Computed properties of ZrAgGa5 (P4/mmm)

This crystal was derived from ZrPtGa5 (P4/mmm) by replacing Pt by Ag.

Our DFT code relaxed the cell in PBEsol, with our DFT code's soft PAW datasets, plane waves to 420 eV, Gaussian smearing of 0.1 eV. That geometry also served for the hybrid HSE06 (our DFT code). A copy was also relaxed with the machine-learned potential PET-OMat-S and r2SCAN (our DFT code).

Computing times, on virtual CPUs of a shared AMD EPYC server
Method | k-points | One run
PBEsol (our DFT code) | 9×9×6 | 31 s on 1 CPU
r2SCAN (our DFT code) | 9×9×6 | 61 s on 1 CPU
HSE06 (our DFT code) | 7×7×5 | 61 s on 4 CPUs
HSE03 (our DFT code) | 7×7×5 | 65 s on 4 CPUs
PET-OMat-S | n/a | under 1 s on 1 CPU
One run is the wall time to compute the 7-atom cell from scratch, at fixed geometry with those k-points, plus any analysis of its bands, orbitals and charges, which differs between methods.

PBEsol: This metal's shear constants change too much with the k-mesh or smearing to give. HSE06 tends to make a metal's bands too wide and its moments too large, so a GGA is often nearer to measurement. The density of states is a broadened average over interpolated bands, and can be 20% or more from the value at the Fermi level itself.

Property | PBEsol | HSE06 | PET-OMat-S | r2SCAN
Formation energy (eV/atom) | −0.193 | n/a | −0.166 | −0.146
Volume per atom (Å³) | 17.89 | n/a | 18.74 | 18.23
Bulk modulus (GPa) | 88 | n/a | 76 | n/a
Density of states at E_F (states/eV per atom) | 0.38 | 0.26 | n/a | 0.35
Highest phonon at Γ (cm⁻¹) | 222 | n/a | 205 | n/a

It has no band gap in PBEsol, and the states at the Fermi level are mainly Ga p, Zr d and Ga s. It has none in HSE06 or HSE03 either.

At 0 K, PBEsol finds an imaginary vibration in a supercell of 126 atoms, which may only come from too few k-points, though PBEsol in the program VASP finds no imaginary vibration at the zone centre.

Tetragonal, P4/mmm (No. 123), with a = 4.369 Å, c = 6.561 Å
Ga 1c (1/2, 1/2, 0), 4i (0, 1/2, 0.282)
Zr 1a (0, 0, 0)
Ag 1b (0, 0, 1/2)